Relaxed structures: BaHfAs2

Films of BaHfAs2 with (11-20) faces were cut to different thicknesses. Each has the bulk's composition, and bare surfaces. Indices refer to the conventional cell of the ordered crystal (R-3m). The in-plane lattice was held at the bulk's, and all atoms relaxed.

BaHfAs2 (R-3m), relaxed in PBEsol:
{"group": "R-3m", "cell": {"a": 4.015, "c": 21.954}, "sites": [["As", "6c", 0, 0, 0.233], ["Ba", "3a", 0, 0, 0], ["Hf", "3b", 0, 0, 0.5]]}

The (11-20) surface of BaHfAs2 (R-3m), 4.0 Å film, relaxed in r2SCAN:
8
Lattice="7.7463 -0.018 0 -2.135 6.7394 0 0 0 15.0077" pbc="T T F"
Ba -1.067 3.37 6.216
As 1.789 1.333 6.411
As 3.822 5.388 6.411
Hf 3.873 -0.009 7.338
Hf 2.806 3.361 7.67
As 4.89 2.018 8.597
As 0.722 4.703 8.597
Ba 0 0 8.791

The (11-20) surface of BaHfAs2 (R-3m), 4.0 Å film, relaxed in PBEsol:
8
Lattice="7.6765 0 0 -2.1004 6.6302 0 0 0 15.0077" pbc="T T F"
Ba -1.05 3.315 6.227
As 1.747 1.311 6.424
As 3.829 5.32 6.424
Hf 3.838 0 7.328
Hf 2.788 3.315 7.68
As 4.88 2.004 8.584
As 0.696 4.626 8.584
Ba 0 0 8.781

The (11-20) surface of BaHfAs2 (R-3m), 6.0 Å film, relaxed in r2SCAN:
12
Lattice="7.7463 -0.018 0 -2.135 6.7394 0 0 0 17.0154" pbc="T T F"
Ba -1.067 3.37 6.098
As 1.976 1.669 6.391
As 3.635 5.052 6.391
Hf 3.873 -0.009 6.947
Ba 0 0 8.508
As 5.086 1.799 8.508
Hf 2.806 3.361 8.508
As 0.525 4.922 8.508
Hf 3.873 -0.009 10.069
As 1.976 1.669 10.624
As 3.635 5.052 10.624
Ba -1.067 3.37 10.918

The (11-20) surface of BaHfAs2 (R-3m), 6.0 Å film, relaxed in PBEsol:
12
Lattice="7.6765 0 0 -2.1004 6.6302 0 0 0 17.0154" pbc="T T F"
Ba -1.05 3.315 6.137
As 1.95 1.684 6.422
As 3.626 4.946 6.422
Hf 3.838 0 7.002
Ba 0 0 8.508
As 5.087 1.813 8.508
Hf 2.788 3.315 8.508
As 0.489 4.817 8.508
Hf 3.838 0 10.013
As 1.95 1.684 10.594
As 3.626 4.946 10.594
Ba -1.05 3.315 10.878

The (11-20) surface of BaHfAs2 (R-3m), 8.0 Å film, relaxed in r2SCAN:
16
Lattice="7.7463 -0.018 0 -2.135 6.7394 0 0 0 19.0231" pbc="T T F"
Ba -1.067 3.37 6.174
As 1.981 1.629 6.322
As 3.63 5.093 6.322
Hf 3.873 -0.009 7.039
Hf 2.806 3.361 8.198
Ba 0 0 8.287
As 4.996 1.705 8.581
As 0.615 5.016 8.581
As 1.682 1.646 10.442
As 3.929 5.075 10.442
Ba -1.067 3.37 10.737
Hf 3.873 -0.009 10.825
Hf 2.806 3.361 11.984
As 4.698 1.723 12.701
As 0.913 4.998 12.701
Ba 0 0 12.849

The (11-20) surface of BaHfAs2 (R-3m), 8.0 Å film, relaxed in PBEsol:
16
Lattice="7.6765 0 0 -2.1004 6.6302 0 0 0 19.0231" pbc="T T F"
Ba -1.05 3.315 6.264
As 1.959 1.632 6.371
As 3.617 4.999 6.371
Hf 3.838 0 7.063
Ba 0 0 8.285
Hf 2.788 3.315 8.283
As 4.972 1.676 8.628
As 0.604 4.954 8.628
As 1.655 1.639 10.395
As 3.921 4.991 10.395
Hf 3.838 0 10.74
Ba -1.05 3.315 10.738
Hf 2.788 3.315 11.961
As 4.668 1.684 12.652
As 0.909 4.947 12.652
Ba 0 0 12.759

The (11-20) surface of BaHfAs2 (R-3m), 10.0 Å film, relaxed in r2SCAN:
20
Lattice="7.7463 -0.018 0 -2.135 6.7394 0 0 0 21.0308" pbc="T T F"
Ba -1.067 3.37 6.101
As 1.955 1.64 6.334
As 3.656 5.082 6.334
Hf 3.873 -0.009 6.906
Ba 0 0 8.381
Hf 2.806 3.361 8.353
As 4.978 1.652 8.526
As 0.634 5.07 8.526
Hf 3.873 -0.009 10.515
As 1.788 1.82 10.515
Ba -1.067 3.37 10.515
As 3.823 4.901 10.515
As 4.978 1.652 12.505
As 0.634 5.07 12.505
Ba 0 0 12.649
Hf 2.806 3.361 12.677
Hf 3.873 -0.009 14.124
As 1.955 1.64 14.697
As 3.656 5.082 14.697
Ba -1.067 3.37 14.93

The (11-20) surface of BaHfAs2 (R-3m), 10.0 Å film, relaxed in PBEsol:
20
Lattice="7.6765 0 0 -2.1004 6.6302 0 0 0 21.0308" pbc="T T F"
Ba -1.05 3.315 6.197
As 1.934 1.649 6.389
As 3.642 4.982 6.389
Hf 3.838 0 6.951
Ba 0 0 8.41
Hf 2.788 3.315 8.418
As 4.953 1.639 8.564
As 0.623 4.991 8.564
Hf 3.838 0 10.515
As 1.748 1.794 10.515
Ba -1.05 3.315 10.515
As 3.828 4.836 10.515
As 4.953 1.639 12.467
As 0.623 4.991 12.467
Ba 0 0 12.621
Hf 2.788 3.315 12.612
Hf 3.838 0 14.08
As 1.934 1.649 14.642
As 3.642 4.982 14.642
Ba -1.05 3.315 14.834
